Crystal record: NaNiV2O7 (P2/c)

The starting structure is that of KCrV2O7 (P2/c), with Cr replaced by Ni, and K replaced by Na.

VASP relaxed the atoms and the lattice in PBE+U, with PBE PAW potentials (O, Na_pv, V_pv, Ni_pv), a 520 eV cutoff, Gaussian smearing of 0.05 eV, U = 3.25 eV on V d, U = 6.2 eV on Ni d and 3×5×4 k-points along the computed cell's own vectors. r2SCAN was run once at that geometry, with no U, from the same starting spins. The spins are collinear and spin–orbit coupling is left out, so no moment has an orbital part. An atom's moment is the part within a sphere round it, so the atoms' moments needn't add up to the cell's. In a test, such moments on V to Ni lay typically 0.2 to 0.4 μB from measured ordered moments. In a test, a search of spin orders like the one below ended with antiparallel spins for three in four known antiferromagnets, and with parallel ones for seven in eight ferromagnets.

Computing times, on virtual CPUs of a shared Intel Xeon server
Method | k-points | Work | Runs | Total CPU time
PBE+U (VASP) | 3×5×4 | 1 cell of 22 atoms, relaxed | 17 | 11 h
r2SCAN (VASP) | 3×5×4 | 1 cell of 22 atoms, fixed geometry | 1 | 52 min
A total includes any relaxation, mostly from another method's geometry, and further runs for band edges, spin states, other properties or references, whose cells and meshes can differ.

The atoms moved far, or the cell changed much in shape, as it relaxed. So its bonds may not be those of the starting structure. The PBE+U formation energy is against the pure elements, each relaxed by the same method but with no U on V or Ni. It includes the fitted corrections of Wang et al. (2021) that the Materials Project uses: −0.687 eV for each O, −1.700 eV for each V and −2.541 eV for each Ni. In a test on known compounds, such values lay typically 0.05 eV per atom from measured enthalpies, and over 0.18 in one case of ten. It doesn't show whether the crystal is stable against other compounds.

The crystal is monoclinic, P2/c (No. 13), with a = 8.450 Å, b = 4.924 Å, c = 6.930 Å, β = 113.7°. These and the sites are of the conventional cell, and the computed one has 22 atoms.

Element | Site | Position | Spin moment in PBE+U (μB) | Spin moment in r2SCAN (μB)
O | 4g | 0.2157, 0.6702, 0.1677 | −0.11 | −0.04
O | 4g | 0.3645, 0.1430, 0.3681 | −0.04 | −0.02
O | 4g | 0.1130, 0.1485, 0.9628 | 0.00 | 0.04
O | 2e | 0, 0.2897, 1/4 | −0.11 | 0.00
Na | 2f | 1/2, 0.5105, 1/4 | 0.00 | 0.00
V | 4g | 0.1755, 0.0042, 0.7461 | 0.07 | 0.04
Ni | 2c | 0, 1/2, 0 | 1.35 | 0.94

Net spin moment of the 22-atom cell: PBE+U gives 2.00 μB, r2SCAN gives 2.00 μB
Formation energy: PBE+U gives −1.989 eV/atom
Volume: PBE+U gives 12.00 Å³ per atom

In PBE+U the state given has parallel spins, and a gap at the computed k-points. Its spins started with sizes of 3 μB on V and 1 μB on Ni. The crystal was first relaxed from a start with parallel spins, and one other pattern of signs was then tried at that geometry. The first state is the one given. The other had antiparallel spins that cancel, and lay 24 meV per atom of Ni above it. An order that wasn't tried may lie lower. The same was done from high starting moments on Ni, which ended 36 meV per atom higher, with up to 2.1 μB on Ni. The relaxation kept the symmetry of the atoms and their starting spins. Any distortions of under 0.02 Å were then averaged out.